Relaxed structures: Ti2O3

Biaxial strain was applied to Ti2O3 in the (001) plane. Positive strain is tensile. The atoms and the rest of the lattice relaxed, so that the only stress is the imposed one.

Ti2O3 (Pnma), +1% biaxial strain in the (001) plane, relaxed in PBE (VASP):
{"group": "Pnma", "cell": {"a": 7.957, "b": 2.881, "c": 8.133}, "sites": [["O", "4c", 0.0574, 0.75, 0.8744], ["O", "4c", 0.1202, 0.25, 0.4467], ["O", "4c", 0.2075, 0.75, 0.1895], ["Ti", "4c", 0.0307, 0.25, 0.6843], ["Ti", "4c", 0.1968, 0.25, 0.0184]]}

Ti2O3 (Pnma), +2% biaxial strain in the (001) plane, relaxed in PBE (VASP):
{"group": "Pnma", "cell": {"a": 8.036, "b": 2.91, "c": 8.073}, "sites": [["O", "4c", 0.0571, 0.75, 0.8737], ["O", "4c", 0.1194, 0.25, 0.4459], ["O", "4c", 0.2077, 0.75, 0.1892], ["Ti", "4c", 0.0311, 0.25, 0.6842], ["Ti", "4c", 0.1973, 0.25, 0.018]]}

Ti2O3 (Pnma), +3% biaxial strain in the (001) plane, relaxed in PBE (VASP):
{"group": "Pnma", "cell": {"a": 8.115, "b": 2.939, "c": 8.013}, "sites": [["O", "4c", 0.0569, 0.75, 0.8731], ["O", "4c", 0.1185, 0.25, 0.4451], ["O", "4c", 0.2081, 0.75, 0.189], ["Ti", "4c", 0.0315, 0.25, 0.6842], ["Ti", "4c", 0.1979, 0.25, 0.0177]]}

Ti2O3 (Pnma), +3% biaxial strain in the (001) plane, other dimensions held, relaxed in PBE (VASP):
{"group": "Pnma", "cell": {"a": 8.115, "b": 2.939, "c": 8.194}, "sites": [["O", "4c", 0.0575, 0.75, 0.8729], ["O", "4c", 0.1191, 0.25, 0.4464], ["O", "4c", 0.2074, 0.75, 0.1866], ["Ti", "4c", 0.0319, 0.25, 0.6835], ["Ti", "4c", 0.1966, 0.25, 0.0187]]}
